Relaxed structures: MgGa2SiN4

Biaxial strain was applied to MgGa2SiN4 in the (001) plane. Positive strain is tensile. Indices refer to the conventional cell of the ordered crystal (I-42m). The atoms and the rest of the lattice relaxed, so that the only stress is the imposed one.

MgGa2SiN4 (I-42m), -3% biaxial strain in the (001) plane, relaxed in r2SCAN (VASP):
{"group": "I-42m", "cell": {"a": 4.404, "c": 8.821}, "sites": [["Ga", "4d", 0, 0.5, 0.25], ["Mg", "2a", 0, 0, 0], ["N", "8i", 0.2225, 0.2225, 0.6203], ["Si", "2b", 0, 0, 0.5]]}

MgGa2SiN4 (I-42m), -3% biaxial strain in the (001) plane, relaxed in PBEsol (VASP):
{"group": "I-42m", "cell": {"a": 4.407, "c": 8.816}, "sites": [["Ga", "4d", 0, 0.5, 0.25], ["Mg", "2a", 0, 0, 0], ["N", "8i", 0.2227, 0.2227, 0.621], ["Si", "2b", 0, 0, 0.5]]}

MgGa2SiN4 (I-42m), -1.5% biaxial strain in the (001) plane, relaxed in r2SCAN (VASP):
{"group": "I-42m", "cell": {"a": 4.472, "c": 8.671}, "sites": [["Ga", "4d", 0, 0.5, 0.25], ["Mg", "2a", 0, 0, 0], ["N", "8i", 0.2219, 0.2219, 0.6203], ["Si", "2b", 0, 0, 0.5]]}

MgGa2SiN4 (I-42m), -1.5% biaxial strain in the (001) plane, relaxed in PBEsol (VASP):
{"group": "I-42m", "cell": {"a": 4.476, "c": 8.662}, "sites": [["Ga", "4d", 0, 0.5, 0.25], ["Mg", "2a", 0, 0, 0], ["N", "8i", 0.2221, 0.2221, 0.621], ["Si", "2b", 0, 0, 0.5]]}

MgGa2SiN4 (I-42m), +1.5% biaxial strain in the (001) plane, relaxed in r2SCAN (VASP):
{"group": "I-42m", "cell": {"a": 4.608, "c": 8.346}, "sites": [["Ga", "4d", 0, 0.5, 0.25], ["Mg", "2a", 0, 0, 0], ["N", "8i", 0.2206, 0.2206, 0.6204], ["Si", "2b", 0, 0, 0.5]]}

MgGa2SiN4 (I-42m), +1.5% biaxial strain in the (001) plane, relaxed in PBEsol (VASP):
{"group": "I-42m", "cell": {"a": 4.612, "c": 8.329}, "sites": [["Ga", "4d", 0, 0.5, 0.25], ["Mg", "2a", 0, 0, 0], ["N", "8i", 0.2209, 0.2209, 0.6211], ["Si", "2b", 0, 0, 0.5]]}

MgGa2SiN4 (I-42m), +3% biaxial strain in the (001) plane, relaxed in r2SCAN (VASP):
{"group": "I-42m", "cell": {"a": 4.676, "c": 8.175}, "sites": [["Ga", "4d", 0, 0.5, 0.25], ["Mg", "2a", 0, 0, 0], ["N", "8i", 0.22, 0.22, 0.6205], ["Si", "2b", 0, 0, 0.5]]}

MgGa2SiN4 (I-42m), +3% biaxial strain in the (001) plane, relaxed in PBEsol (VASP):
{"group": "I-42m", "cell": {"a": 4.68, "c": 8.151}, "sites": [["Ga", "4d", 0, 0.5, 0.25], ["Mg", "2a", 0, 0, 0], ["N", "8i", 0.2203, 0.2203, 0.6211], ["Si", "2b", 0, 0, 0.5]]}

MgGa2SiN4 (I-42m), +3% biaxial strain in the (001) plane, other dimensions held, relaxed in r2SCAN (VASP):
{"group": "I-42m", "cell": {"a": 4.676, "c": 8.515}, "sites": [["Ga", "4d", 0, 0.5, 0.25], ["Mg", "2a", 0, 0, 0], ["N", "8i", 0.2193, 0.2193, 0.6205], ["Si", "2b", 0, 0, 0.5]]}

MgGa2SiN4 (I-42m), +3% biaxial strain in the (001) plane, other dimensions held, relaxed in PBEsol (VASP):
{"group": "I-42m", "cell": {"a": 4.68, "c": 8.5}, "sites": [["Ga", "4d", 0, 0.5, 0.25], ["Mg", "2a", 0, 0, 0], ["N", "8i", 0.2196, 0.2196, 0.6211], ["Si", "2b", 0, 0, 0.5]]}
